Relaxed structures from a DFT study of Y on Hf's site in HfO2 (P21/c)

They can include metastable forms and reference structures, such as a clean host or a free molecule. Learned potentials proposed many of the starting structures, and made any amorphous part.

A periodic cell (Hf23O48Y, charge -1), relaxed in r2SCAN:
72
Lattice="5.9776 -5.1817 -5.2301 5.9776 5.1817 -5.2301 3.3847 0 10.4407" pbc="T T T"
O 8.459 0.854 -7.034
Hf 10.203 -0.203 -6.768
Hf 7.314 -2.801 -6.314
Hf 7.293 2.375 -6.319
O 9.036 -1.702 -6.068
O 10.856 1.238 -5.328
O 6.156 3.845 -5.201
O 11.35 -1.252 -5.113
O 6.226 -1.25 -5.115
O 8.071 -3.36 -4.464
O 8.039 1.733 -4.425
Hf 9.763 -2.36 -4.163
Hf 9.787 2.795 -4.143
Hf 6.872 0.216 -3.71
Hf 11.982 0.217 -3.704
O 8.608 -0.839 -3.431
O 5.228 -3.79 -2.67
O 5.295 1.305 -2.746
O 10.41 1.338 -2.727
O 5.811 -1.326 -2.504
O 10.9 -1.325 -2.5
O 5.713 3.772 -2.473
O 2.501 0.861 -1.808
O 7.611 0.872 -1.811
O 12.716 0.86 -1.811
O 7.653 -4.292 -1.708
Hf 4.223 -0.226 -1.536
Hf 9.329 -0.212 -1.532
Hf 14.442 -0.221 -1.548
Hf 6.441 -2.818 -1.087
Hf 6.428 2.364 -1.089
O 3.042 -1.726 -0.809
O 8.159 -1.711 -0.81
O 8.155 3.448 -0.811
O 4.87 1.25 -0.128
O 9.979 1.258 -0.123
O 5.358 -1.254 0.106
O 10.468 -1.251 0.107
O 7.162 -3.427 0.841
O 7.175 1.724 0.813
O 12.286 1.737 0.803
Hf 8.899 -2.372 1.078
Hf 8.896 2.805 1.072
Y 0.893 0.181 1.51
Hf 6.003 0.21 1.527
Hf 11.121 0.221 1.513
O 7.738 -0.853 1.792
O 12.842 -0.848 1.76
O 7.728 4.319 1.787
O 2.73 -0.908 1.85
O 9.557 -3.852 2.465
O 4.446 1.344 2.487
O 9.541 1.341 2.484
O 5.004 -1.341 2.738
O 10.036 -1.333 2.713
O 10.045 3.846 2.692
O 6.75 0.872 3.416
Hf 3.359 -0.224 3.701
Hf 8.466 -0.22 3.689
Hf 5.585 -2.806 4.135
Hf 5.563 2.375 4.125
O 7.292 -1.713 4.411
O 7.251 3.468 4.396
O 9.067 -3.881 5.027
O 9.111 1.236 5.094
O 4.013 1.261 5.111
O 4.49 -1.256 5.332
O 6.311 1.717 6.021
Hf 8.049 -2.382 6.304
Hf 8.019 2.796 6.288
Hf 5.141 0.211 6.741
O 6.865 -0.874 7.019

A periodic cell (Hf23O48Y, charge +1), relaxed in r2SCAN:
72
Lattice="5.9776 -5.1817 -5.2301 5.9776 5.1817 -5.2301 3.3847 0 10.4407" pbc="T T T"
O 8.423 0.794 -7.012
Hf 10.132 -0.258 -6.716
Hf 7.282 2.359 -6.34
O 8.943 -1.851 -5.89
O 10.834 1.245 -5.341
O 6.117 3.79 -5.233
O 6.272 -1.294 -5.126
O 11.318 -1.254 -5.099
O 8.007 1.766 -4.433
Hf 9.758 2.776 -4.167
Hf 9.843 -2.326 -4.043
Hf 6.877 0.222 -3.724
Hf 11.999 0.232 -3.737
O 8.663 -0.751 -3.465
O 7.98 -3.287 -3.402
O 5.278 1.302 -2.734
O 10.454 1.35 -2.742
O 5.235 -3.837 -2.635
O 5.778 -1.295 -2.529
O 10.91 -1.322 -2.5
O 5.685 3.775 -2.452
O 7.899 -3.972 -2.056
O 12.797 0.932 -1.903
O 7.625 0.928 -1.846
O 2.438 0.858 -1.739
Hf 14.442 -0.247 -1.575
Hf 4.179 -0.201 -1.535
Hf 9.322 -0.173 -1.546
Hf 6.355 -2.732 -1.125
Hf 6.418 2.358 -1.093
O 3.035 -1.747 -0.832
O 8.098 -1.631 -0.829
O 8.106 3.583 -0.824
O 4.839 1.26 -0.098
O 10.007 1.278 -0.148
O 5.355 -1.271 0.081
O 10.443 -1.259 0.086
O 7.245 -3.585 0.592
O 7.209 1.696 0.753
O 12.356 1.661 0.77
Hf 8.876 -2.38 0.986
Hf 8.899 2.812 1.047
Y 0.811 0.038 1.483
Hf 6.037 0.209 1.496
Hf 11.122 0.213 1.49
O 2.758 -0.869 1.817
O 7.695 -0.937 1.801
O 7.696 4.26 1.818
O 12.782 -0.942 1.855
O 9.536 -3.845 2.406
O 9.55 1.331 2.45
O 4.523 1.333 2.489
O 5.023 -1.336 2.737
O 10.007 -1.33 2.656
O 10.033 3.845 2.674
O 6.794 0.898 3.38
Hf 3.495 -0.272 3.66
Hf 8.451 -0.214 3.677
Hf 10.589 -2.741 3.971
Hf 5.627 -2.823 4.127
Hf 5.581 2.37 4.128
O 7.316 -1.706 4.448
O 7.205 3.526 4.444
O 9.217 -3.884 5.033
O 4.022 1.233 5.064
O 9.099 1.204 5.092
O 4.512 -1.278 5.315
O 6.302 1.683 6.014
Hf 8.065 -2.379 6.319
Hf 7.988 2.757 6.295
Hf 5.127 0.186 6.732
O 6.843 -0.889 7.031

A periodic cell (Hf23O48Y, charge +1), relaxed in r2SCAN:
72
Lattice="5.9776 -5.1817 -5.2301 5.9776 5.1817 -5.2301 3.3847 0 10.4407" pbc="T T T"
O 8.533 0.934 -7.012
Hf 10.229 -0.188 -6.708
Hf 7.313 -2.76 -6.268
Hf 7.312 2.403 -6.29
O 9.036 -1.67 -6.007
O 10.893 1.306 -5.237
O 6.159 3.867 -5.192
O 11.345 -1.258 -5.088
O 6.238 -1.228 -5.08
O 8.045 -3.343 -4.368
O 8.032 1.79 -4.37
Hf 9.748 -2.362 -4.118
Hf 9.737 2.842 -4.051
Hf 11.919 0.138 -3.661
Hf 6.878 0.256 -3.682
O 8.615 -0.81 -3.397
O 10.408 1.343 -2.679
O 5.301 1.351 -2.703
O 5.369 -3.751 -2.61
O 10.911 -1.3 -2.47
O 5.787 -1.245 -2.477
O 5.761 3.823 -2.429
O 12.828 1.035 -2.003
O 2.503 0.914 -1.77
O 7.613 0.887 -1.781
Hf 14.456 -0.195 -1.562
Hf 9.311 -0.181 -1.499
Hf 4.191 -0.149 -1.493
Hf 6.306 -2.621 -1.066
Hf 6.451 2.384 -1.054
O 7.56 -4.321 -0.935
O 8.143 -1.709 -0.776
O 8.21 3.431 -0.768
O 3.038 -1.648 -0.704
O 4.88 1.27 -0.07
O 10.032 1.26 -0.085
O 10.483 -1.242 0.144
O 5.366 -1.247 0.175
O 7.454 -3.802 0.482
O 7.215 1.687 0.825
O 12.37 1.69 0.776
Hf 9.014 -2.325 1.089
Hf 8.909 2.795 1.116
Y 0.859 0.153 1.463
Hf 6.027 0.24 1.574
Hf 11.167 0.248 1.559
O 7.703 -0.97 1.836
O 12.872 -0.836 1.847
O 7.683 4.247 1.85
O 2.707 -0.812 2.005
O 9.584 -3.814 2.471
O 9.58 1.342 2.517
O 4.444 1.347 2.552
O 10.069 -1.3 2.742
O 10.049 3.876 2.722
O 5.01 -1.331 2.798
O 6.803 0.913 3.414
Hf 8.492 -0.208 3.719
Hf 3.491 -0.265 3.826
Hf 5.628 -2.81 4.161
Hf 5.619 2.393 4.153
O 7.289 -1.65 4.483
O 7.226 3.578 4.465
O 9.073 -3.862 5.037
O 4.09 1.272 5.142
O 9.134 1.261 5.117
O 4.535 -1.259 5.384
O 6.359 1.726 6.039
Hf 8.063 -2.346 6.32
Hf 8.032 2.825 6.33
Hf 5.174 0.235 6.781
O 6.853 -0.885 7.093

A periodic cell (Hf47O96Y, charge -1), relaxed in r2SCAN:
144
Lattice="-4.249 10.3634 -5.2171 -4.249 -10.3634 -5.2171 -6.8419 0 10.4537" pbc="T T T"
Y -7.607 0.182 -8.924
O -8.775 -1.412 -7.671
O -6.863 -4.315 -7.023
O -6.823 0.891 -6.91
Hf -10.261 -0.213 -6.73
Hf -8.046 -2.821 -6.296
Hf -8.039 2.36 -6.291
O -6.325 -1.734 -6.013
O -6.321 3.475 -6.009
O -4.543 -9.059 -5.403
O -4.489 -3.92 -5.336
O -9.611 1.243 -5.293
O -4.47 1.262 -5.319
O -4.496 6.409 -5.333
O -9.121 -1.259 -5.077
O -7.299 -3.465 -4.398
O -7.314 1.745 -4.365
O -7.313 6.896 -4.412
Hf -5.567 -7.567 -4.128
Hf -10.686 -2.373 -4.12
Hf -5.581 -2.376 -4.132
Hf -5.578 2.804 -4.129
Hf -5.596 7.971 -4.138
Hf -8.466 -4.971 -3.685
Hf -3.351 -4.962 -3.695
Hf -8.474 0.218 -3.676
Hf -3.356 0.219 -3.693
Hf -8.472 5.391 -3.689
Hf -3.351 5.39 -3.7
O -6.749 -6.054 -3.409
O -11.858 -0.869 -3.4
O -6.754 -0.867 -3.41
O -6.751 4.315 -3.409
O -10.033 -3.85 -2.717
O -4.929 -3.848 -2.726
O -10.042 1.336 -2.702
O -4.933 1.329 -2.721
O -4.927 6.475 -2.735
O -5.012 -8.977 -2.649
O -4.42 -6.5 -2.494
O -9.554 -1.339 -2.475
O -4.449 -1.335 -2.495
O -9.544 3.842 -2.486
O -4.44 3.835 -2.491
O -7.726 -4.323 -1.793
O -2.615 -4.31 -1.801
O -12.839 0.862 -1.788
O -7.732 0.858 -1.78
O -2.627 0.866 -1.806
O -7.727 6.045 -1.794
Hf -6.002 -5.409 -1.523
Hf -11.122 -0.222 -1.504
Hf -6.01 -0.219 -1.519
Hf -6.005 4.959 -1.524
Hf -8.897 -2.814 -1.077
Hf -3.801 -2.811 -1.09
Hf -8.901 2.37 -1.071
Hf -3.785 2.373 -1.081
Hf -8.895 7.555 -1.074
O -7.179 -6.913 -0.801
O -12.299 -1.72 -0.783
O -7.18 -1.73 -0.804
O -2.122 -1.711 -0.813
O -7.179 3.452 -0.802
O -2.085 3.475 -0.806
O -7.19 8.638 -0.789
O -10.452 -3.943 -0.112
O -5.367 -3.932 -0.114
O -10.461 1.251 -0.101
O -5.359 1.254 -0.113
O -10.464 6.442 -0.102
O -5.361 6.432 -0.111
O -9.977 -6.444 0.129
O -4.877 -6.437 0.123
O -9.974 -1.262 0.13
O -4.88 -1.257 0.119
O -9.962 3.937 0.121
O -4.873 3.925 0.122
O -8.156 -8.638 0.818
O -13.272 -3.464 0.823
O -8.157 -3.456 0.818
O -8.157 1.723 0.822
O -3.057 1.729 0.812
O -13.241 1.83 0.78
O -8.155 6.903 0.819
Hf -6.435 -7.559 1.095
Hf -11.528 -2.389 1.109
Hf -6.439 -2.374 1.09
Hf -11.548 2.821 1.086
Hf -6.439 2.805 1.09
Hf -9.325 -4.969 1.536
Hf -9.331 0.212 1.544
Hf -4.22 0.216 1.526
Hf -9.329 5.399 1.542
O -7.6 -6.04 1.799
O -7.6 -0.863 1.807
O -2.509 -0.861 1.794
O -12.708 4.345 1.813
O -7.607 4.313 1.809
O -12.604 -0.91 1.869
O -10.892 -3.855 2.512
O -5.78 -3.843 2.496
O -10.883 1.342 2.514
O -5.791 1.337 2.496
O -10.897 6.522 2.508
O -10.415 -6.509 2.735
O -5.3 -1.341 2.731
O -5.3 3.842 2.732
O -10.406 3.856 2.749
O -10.406 9.031 2.716
O -10.334 -1.346 2.76
O -8.576 -4.308 3.422
O -3.503 0.849 3.431
O -8.577 0.871 3.432
O -8.581 6.042 3.428
Hf -11.987 -5.4 3.715
Hf -6.854 -5.389 3.697
Hf -11.977 -0.226 3.723
Hf -6.863 -0.217 3.7
Hf -11.986 4.96 3.713
Hf -6.868 4.959 3.703
Hf -9.752 -7.978 4.15
Hf -9.76 2.374 4.15
Hf -4.65 2.369 4.14
Hf -9.774 7.555 4.149
Hf -9.751 -2.809 4.151
O -8.017 -6.879 4.389
O -8.028 -1.724 4.426
O -8.037 3.456 4.423
O -6.214 1.254 5.105
O -10.852 -6.422 5.348
O -5.725 -1.253 5.338
O -10.919 9.018 5.265
O -10.847 -1.262 5.359
O -10.841 3.913 5.354
O -9.016 -3.452 6.044
O -9.011 1.719 6.043
Hf -7.295 -2.369 6.315
Hf -7.296 2.804 6.316
Hf -5.08 0.217 6.75
O -8.479 -0.868 7.027
O -8.473 4.306 7.038
O -6.641 1.33 7.701
Hf -7.742 -0.222 8.922

A periodic cell (Hf47O96Y, charge +1), relaxed in r2SCAN:
144
Lattice="-4.249 10.3634 -5.2171 -4.249 -10.3634 -5.2171 -6.8419 0 10.4537" pbc="T T T"
Y -7.667 0.041 -8.946
O -8.771 -1.41 -7.67
O -6.575 1.18 -7.228
O -6.856 -4.276 -7.043
Hf -10.282 -0.206 -6.722
Hf -8.056 -2.814 -6.294
Hf -8.103 2.455 -6.29
O -6.369 -1.599 -6.017
O -6.366 3.528 -5.991
O -4.383 -9.056 -5.378
O -4.492 -3.927 -5.34
O -4.46 1.224 -5.333
O -9.624 1.263 -5.287
O -4.504 6.391 -5.332
O -9.136 -1.252 -5.079
O -7.232 1.594 -4.564
O -7.274 -3.474 -4.438
O -7.323 6.856 -4.424
Hf -5.557 -7.555 -4.117
Hf -10.699 -2.359 -4.114
Hf -5.585 -2.359 -4.135
Hf -5.579 2.788 -4.148
Hf -5.64 7.939 -4.143
Hf -8.471 -4.962 -3.704
Hf -3.343 -4.953 -3.695
Hf -8.477 0.207 -3.687
Hf -3.355 0.218 -3.687
Hf -8.487 5.371 -3.665
Hf -3.374 5.385 -3.712
O -6.764 -6.071 -3.406
O -11.874 -0.857 -3.37
O -6.784 -0.909 -3.374
O -6.797 4.227 -3.375
O -10.036 -3.848 -2.73
O -4.938 -3.825 -2.731
O -10.046 1.321 -2.683
O -4.92 1.329 -2.73
O -4.943 6.471 -2.738
O -4.953 -8.985 -2.624
O -4.448 -6.461 -2.493
O -9.566 -1.332 -2.47
O -4.454 -1.32 -2.502
O -9.578 3.829 -2.457
O -4.439 3.839 -2.494
O -7.727 -4.291 -1.823
O -2.62 -4.291 -1.814
O -7.699 0.917 -1.84
O -2.59 0.892 -1.82
O -7.716 6.057 -1.813
O -12.891 0.868 -1.682
Hf -6.04 -5.386 -1.526
Hf -11.141 -0.208 -1.482
Hf -6.012 -0.219 -1.518
Hf -6.008 4.946 -1.524
Hf -8.9 -2.795 -1.084
Hf -3.827 -2.813 -1.097
Hf -8.9 2.362 -1.06
Hf -3.775 2.375 -1.087
Hf -8.901 7.541 -1.076
O -7.196 -6.881 -0.759
O -12.31 -1.725 -0.783
O -7.197 -1.705 -0.776
O -2.157 -1.699 -0.805
O -7.203 3.473 -0.772
O -2.059 3.48 -0.793
O -7.203 8.654 -0.778
O -12.36 3.341 -0.632
O -10.448 -3.93 -0.12
O -5.383 -3.948 -0.104
O -10.495 1.264 -0.055
O -5.333 1.259 -0.118
O -10.466 6.422 -0.093
O -5.355 6.44 -0.117
O -4.871 -6.47 0.13
O -9.977 -6.434 0.123
O -9.982 -1.261 0.13
O -4.882 -1.265 0.119
O -4.87 3.922 0.112
O -9.988 3.923 0.158
O -8.166 -8.655 0.839
O -13.279 -3.468 0.813
O -8.145 -3.485 0.819
O -8.137 1.693 0.801
O -3.003 1.7 0.791
O -8.154 6.901 0.818
Hf -6.463 -7.585 1.12
Hf -11.538 -2.408 1.083
Hf -6.428 -2.392 1.103
Hf -6.429 2.806 1.092
Hf -11.459 2.842 1.22
Hf -9.32 -4.966 1.526
Hf -9.289 0.194 1.54
Hf -4.211 0.216 1.514
Hf -9.309 5.416 1.552
O -7.586 -0.887 1.819
O -2.498 -0.866 1.801
O -7.613 4.297 1.82
O -12.661 4.41 1.794
O -7.662 -6.125 1.9
O -12.575 -0.886 1.855
O -13.324 1.897 1.919
O -10.88 -3.858 2.498
O -5.812 -3.891 2.524
O -10.805 1.322 2.538
O -5.777 1.326 2.49
O -10.879 6.53 2.523
O -10.446 -6.503 2.704
O -5.279 -1.363 2.725
O -5.293 3.842 2.726
O -10.412 9.04 2.721
O -10.313 -1.356 2.778
O -10.403 3.841 2.763
O -8.542 0.856 3.438
O -3.489 0.873 3.42
O -8.572 6.041 3.428
O -8.598 -4.376 3.462
Hf -12.017 -5.368 3.704
Hf -11.836 -0.284 3.705
Hf -6.84 -0.229 3.704
Hf -12.009 4.974 3.718
Hf -6.853 4.965 3.695
Hf -6.895 -5.449 3.757
Hf -9.854 -7.916 4.013
Hf -4.654 2.373 4.143
Hf -9.774 7.541 4.143
Hf -9.719 -2.84 4.165
Hf -9.731 2.35 4.165
O -8.009 -1.748 4.425
O -8.037 3.463 4.421
O -6.206 1.254 5.1
O -10.959 8.979 5.244
O -10.814 -6.452 5.346
O -10.83 -1.284 5.349
O -5.72 -1.256 5.349
O -10.857 3.882 5.355
O -9.003 1.706 6.034
O -9.019 -3.443 6.05
Hf -7.287 -2.379 6.318
Hf -7.314 2.817 6.286
Hf -5.096 0.199 6.759
O -8.481 -0.883 7.047
O -8.494 4.308 7.038
O -6.655 1.347 7.681
Hf -7.757 -0.249 8.912

A periodic cell (Hf47O96Y, charge +1), relaxed in r2SCAN:
144
Lattice="-4.249 10.3634 -5.2171 -4.249 -10.3634 -5.2171 -6.8419 0 10.4537" pbc="T T T"
Y -7.641 0.13 -8.997
O -9.124 1.412 -7.848
O -8.743 -1.4 -7.664
O -6.857 -4.313 -7.03
Hf -10.249 -0.218 -6.725
Hf -8.034 -2.831 -6.298
Hf -8.177 2.545 -6.319
O -6.927 0.842 -6.175
O -6.285 -1.756 -6.007
O -6.342 3.456 -6.029
O -4.547 -9.066 -5.407
O -4.475 -3.922 -5.331
O -9.56 1.279 -5.251
O -4.406 1.255 -5.329
O -4.487 6.408 -5.344
O -9.14 -1.283 -5.087
O -7.031 1.36 -4.766
O -7.299 -3.482 -4.411
O -7.297 6.87 -4.421
Hf -5.578 -7.546 -4.154
Hf -5.463 2.836 -4.162
Hf -10.716 -2.391 -4.127
Hf -5.589 -2.393 -4.124
Hf -5.602 7.963 -4.142
Hf -8.488 -4.97 -3.7
Hf -3.346 -4.941 -3.706
Hf -8.543 0.119 -3.661
Hf -3.319 0.228 -3.688
Hf -8.47 5.395 -3.676
Hf -3.33 5.412 -3.698
O -6.769 -6.05 -3.411
O -11.866 -0.882 -3.376
O -6.803 -0.938 -3.381
O -6.796 4.177 -3.416
O -4.914 1.348 -2.755
O -10.043 -3.835 -2.716
O -4.933 -3.833 -2.719
O -10.053 1.318 -2.69
O -4.931 6.476 -2.744
O -4.463 -6.441 -2.51
O -9.554 -1.318 -2.468
O -4.459 -1.315 -2.497
O -9.554 3.838 -2.489
O -4.425 3.846 -2.513
O -7.646 1.01 -1.983
O -7.745 -4.287 -1.803
O -2.618 -4.303 -1.809
O -12.85 0.874 -1.769
O -2.618 0.871 -1.813
O -7.704 6.048 -1.827
Hf -6.059 -5.355 -1.531
Hf -11.149 -0.204 -1.482
Hf -6.007 -0.209 -1.547
Hf -6.002 4.944 -1.532
Hf -8.913 -2.797 -1.052
Hf -3.805 -2.8 -1.089
Hf -8.896 2.383 -1.081
Hf -3.778 2.375 -1.088
Hf -8.896 7.551 -1.086
O -7.159 -6.908 -0.793
O -7.219 -1.659 -0.778
O -2.128 -1.706 -0.808
O -7.194 3.484 -0.778
O -2.081 3.483 -0.804
O -7.19 8.65 -0.795
O -12.336 -1.675 -0.726
O -10.474 -3.914 -0.095
O -5.371 -3.933 -0.109
O -10.458 1.262 -0.092
O -5.344 1.255 -0.13
O -10.46 6.439 -0.108
O -5.363 6.421 -0.121
O -4.863 -6.451 0.132
O -9.961 -6.429 0.127
O -10 -1.254 0.149
O -4.878 -1.259 0.116
O -9.96 3.927 0.122
O -4.871 3.918 0.106
O -8.152 -8.648 0.819
O -8.15 -3.456 0.81
O -13.283 -3.425 0.839
O -8.12 1.674 0.764
O -3.034 1.721 0.802
O -8.154 6.885 0.799
O -13.268 1.826 0.857
Hf -6.469 -7.565 1.121
Hf -11.559 -2.356 1.14
Hf -6.438 -2.359 1.094
Hf -11.551 2.812 1.095
Hf -6.433 2.806 1.086
Hf -9.329 -4.958 1.534
Hf -9.32 0.22 1.54
Hf -4.207 0.213 1.52
Hf -9.326 5.386 1.539
O -7.609 -6.04 1.809
O -7.606 -0.87 1.825
O -2.478 -0.854 1.809
O -12.715 4.346 1.808
O -7.614 4.293 1.825
O -12.63 -0.845 1.987
O -10.893 -3.841 2.515
O -5.775 -3.846 2.498
O -10.899 1.326 2.533
O -5.764 1.334 2.489
O -10.893 6.513 2.506
O -10.405 -6.508 2.744
O -5.287 -1.335 2.727
O -10.411 3.847 2.742
O -5.294 3.849 2.73
O -10.401 9.025 2.714
O -10.324 -1.345 2.783
O -8.57 -4.318 3.422
O -8.556 0.888 3.411
O -3.455 0.879 3.418
O -8.572 6.059 3.426
Hf -11.976 -5.392 3.71
Hf -6.857 -5.399 3.709
Hf -6.849 -0.218 3.701
Hf -11.993 4.971 3.688
Hf -6.86 4.971 3.706
Hf -11.841 -0.289 3.801
Hf -9.717 2.379 4.132
Hf -4.642 2.375 4.134
Hf -9.772 7.551 4.137
Hf -9.761 -7.97 4.165
Hf -9.718 -2.833 4.157
O -8.025 -6.895 4.411
O -8.018 -1.719 4.43
O -8.024 3.472 4.431
O -6.202 1.26 5.101
O -5.71 -1.255 5.335
O -10.84 3.915 5.347
O -10.931 9.015 5.251
O -10.854 -6.421 5.351
O -10.819 -1.27 5.371
O -8.998 -3.454 6.042
O -8.987 1.73 6.04
Hf -7.275 -2.375 6.311
Hf -7.278 2.813 6.321
Hf -5.087 0.214 6.756
O -8.466 -0.875 7.031
O -8.462 4.321 7.032
O -6.638 1.333 7.704
Hf -7.743 -0.224 8.907

A periodic cell (Hf23O48Y, charge +1), relaxed in HSE06:
72
Lattice="5.9776 -5.1817 -5.2301 5.9776 5.1817 -5.2301 3.3847 0 10.4407" pbc="T T T"
O 8.419 0.79 -7.01
Hf 10.134 -0.257 -6.717
Hf 7.284 2.36 -6.34
O 8.948 -1.859 -5.893
O 10.834 1.246 -5.338
O 6.121 3.8 -5.231
O 6.273 -1.295 -5.13
O 11.315 -1.257 -5.105
O 8.002 1.773 -4.43
Hf 9.757 2.777 -4.165
Hf 9.836 -2.332 -4.046
Hf 6.877 0.22 -3.725
Hf 12.001 0.23 -3.735
O 8.668 -0.747 -3.471
O 7.967 -3.289 -3.365
O 5.279 1.304 -2.726
O 10.458 1.35 -2.736
O 5.243 -3.847 -2.635
O 5.775 -1.297 -2.532
O 10.908 -1.323 -2.504
O 5.692 3.782 -2.466
O 7.895 -3.964 -2.091
O 7.626 0.929 -1.851
O 12.801 0.939 -1.906
O 2.433 0.853 -1.735
Hf 14.446 -0.241 -1.574
Hf 4.178 -0.199 -1.534
Hf 9.323 -0.171 -1.547
Hf 6.358 -2.74 -1.125
Hf 6.417 2.362 -1.096
O 3.041 -1.755 -0.833
O 8.098 -1.634 -0.829
O 8.1 3.589 -0.824
O 4.84 1.261 -0.094
O 10.009 1.278 -0.142
O 5.354 -1.272 0.078
O 10.439 -1.259 0.079
O 7.25 -3.596 0.585
O 7.21 1.692 0.745
O 12.358 1.657 0.769
Hf 8.874 -2.384 0.986
Hf 8.897 2.81 1.045
Y 0.817 0.042 1.484
Hf 6.033 0.206 1.494
Hf 11.121 0.208 1.491
O 2.755 -0.855 1.807
O 7.691 -0.941 1.804
O 7.692 4.251 1.827
O 12.779 -0.948 1.863
O 9.537 -3.848 2.411
O 4.522 1.334 2.493
O 9.55 1.332 2.453
O 10.003 -1.329 2.649
O 5.012 -1.334 2.736
O 10.032 3.843 2.671
O 6.794 0.901 3.376
Hf 3.485 -0.265 3.66
Hf 8.453 -0.214 3.676
Hf 10.593 -2.737 3.968
Hf 5.627 -2.821 4.128
Hf 5.584 2.375 4.131
O 7.318 -1.707 4.451
O 7.208 3.533 4.453
O 9.231 -3.885 5.044
O 4.023 1.236 5.066
O 9.101 1.207 5.096
O 4.507 -1.277 5.31
O 6.301 1.684 6.016
Hf 8.071 -2.384 6.318
Hf 7.991 2.759 6.297
Hf 5.129 0.183 6.731
O 6.843 -0.892 7.034

A periodic cell (Hf23O48Y, charge -1), relaxed in HSE06:
72
Lattice="5.9776 -5.1817 -5.2301 5.9776 5.1817 -5.2301 3.3847 0 10.4407" pbc="T T T"
O 8.458 0.853 -7.035
Hf 10.204 -0.204 -6.769
Hf 7.313 -2.803 -6.311
Hf 7.293 2.377 -6.318
O 9.036 -1.704 -6.066
O 10.856 1.24 -5.327
O 6.16 3.85 -5.197
O 6.224 -1.251 -5.117
O 11.346 -1.253 -5.114
O 8.067 -3.365 -4.461
O 8.036 1.734 -4.426
Hf 9.76 -2.363 -4.163
Hf 9.782 2.797 -4.143
Hf 6.871 0.215 -3.71
Hf 11.981 0.216 -3.706
O 8.608 -0.839 -3.43
O 5.235 -3.796 -2.671
O 5.297 1.304 -2.745
O 10.412 1.339 -2.725
O 5.81 -1.326 -2.505
O 10.897 -1.325 -2.502
O 5.717 3.779 -2.479
O 2.5 0.86 -1.809
O 7.611 0.873 -1.812
O 12.716 0.86 -1.814
O 7.649 -4.295 -1.715
Hf 4.224 -0.225 -1.536
Hf 9.329 -0.211 -1.533
Hf 14.444 -0.218 -1.544
Hf 6.441 -2.819 -1.09
Hf 6.426 2.367 -1.092
O 3.041 -1.724 -0.807
O 8.159 -1.711 -0.808
O 8.155 3.447 -0.81
O 4.872 1.251 -0.126
O 9.981 1.259 -0.122
O 5.356 -1.256 0.104
O 10.466 -1.252 0.105
O 7.16 -3.426 0.839
O 7.174 1.724 0.809
O 12.285 1.736 0.801
Hf 8.9 -2.375 1.078
Hf 8.895 2.806 1.072
Y 0.896 0.182 1.511
Hf 6.002 0.209 1.527
Hf 11.121 0.219 1.514
O 2.727 -0.902 1.849
O 7.739 -0.853 1.793
O 12.843 -0.848 1.761
O 7.728 4.32 1.792
O 9.559 -3.854 2.467
O 4.446 1.342 2.489
O 9.543 1.341 2.486
O 5.001 -1.339 2.736
O 10.034 -1.334 2.711
O 10.043 3.847 2.691
O 6.751 0.873 3.413
Hf 3.357 -0.223 3.7
Hf 8.466 -0.218 3.689
Hf 5.586 -2.804 4.134
Hf 5.563 2.375 4.125
O 7.293 -1.713 4.414
O 7.252 3.469 4.399
O 9.073 -3.886 5.037
O 9.113 1.237 5.096
O 4.014 1.261 5.111
O 4.488 -1.256 5.328
O 6.313 1.718 6.02
Hf 8.05 -2.386 6.304
Hf 8.023 2.797 6.291
Hf 5.141 0.211 6.74
O 6.866 -0.876 7.021

A periodic cell (Hf23O48Y, net moment 1 μB), relaxed in HSE06:
72
Lattice="5.9776 -5.1817 -5.2301 5.9776 5.1817 -5.2301 3.3847 0 10.4407" pbc="T T T"
O 8.444 0.842 -7.035
Hf 10.181 -0.201 -6.767
Hf 7.286 2.37 -6.318
O 9.037 -1.714 -6.041
O 10.855 1.243 -5.329
O 6.148 3.829 -5.191
O 6.249 -1.286 -5.119
O 11.385 -1.233 -5.122
O 8.115 -3.383 -4.437
O 8.039 1.717 -4.418
Hf 9.905 -2.31 -4.152
Hf 9.778 2.795 -4.149
Hf 6.857 0.204 -3.714
Hf 12.008 0.248 -3.702
O 8.574 -0.944 -3.436
O 5.226 -3.802 -2.677
O 5.295 1.293 -2.738
O 10.409 1.332 -2.731
O 5.802 -1.331 -2.514
O 10.917 -1.31 -2.511
O 5.701 3.763 -2.474
O 7.647 -4.277 -1.751
O 7.623 0.859 -1.835
O 12.729 0.88 -1.814
O 2.48 0.859 -1.724
Hf 4.223 -0.235 -1.526
Hf 9.337 -0.214 -1.531
Hf 14.44 -0.222 -1.538
Hf 6.429 -2.811 -1.096
Hf 6.447 2.348 -1.105
O 3.039 -1.744 -0.813
O 8.154 -1.703 -0.813
O 8.159 3.448 -0.838
O 4.857 1.264 -0.117
O 9.977 1.259 -0.128
O 5.352 -1.247 0.099
O 10.465 -1.248 0.092
O 7.166 -3.417 0.821
O 7.168 1.727 0.798
O 12.283 1.742 0.798
Hf 8.895 -2.367 1.058
Hf 8.892 2.806 1.067
Y 0.834 0.115 1.539
Hf 6.006 0.201 1.53
Hf 11.119 0.23 1.501
O 2.732 -0.853 1.804
O 7.737 -0.851 1.79
O 12.838 -0.849 1.763
O 7.739 4.328 1.791
O 9.564 -3.837 2.465
O 9.538 1.347 2.483
O 4.458 1.363 2.491
O 4.989 -1.335 2.734
O 10.031 -1.32 2.692
O 10.04 3.853 2.701
O 6.747 0.874 3.417
Hf 3.357 -0.21 3.691
Hf 8.45 -0.208 3.683
Hf 5.58 -2.795 4.134
Hf 10.658 -2.759 4.061
Hf 5.567 2.374 4.136
O 7.297 -1.708 4.42
O 7.247 3.47 4.406
O 9.118 -3.886 5.048
O 9.107 1.214 5.106
O 4.006 1.261 5.107
O 4.482 -1.25 5.332
O 6.29 1.717 6.045
Hf 8.034 -2.384 6.307
Hf 8.003 2.777 6.294
Hf 5.124 0.194 6.745
O 6.856 -0.863 7.036
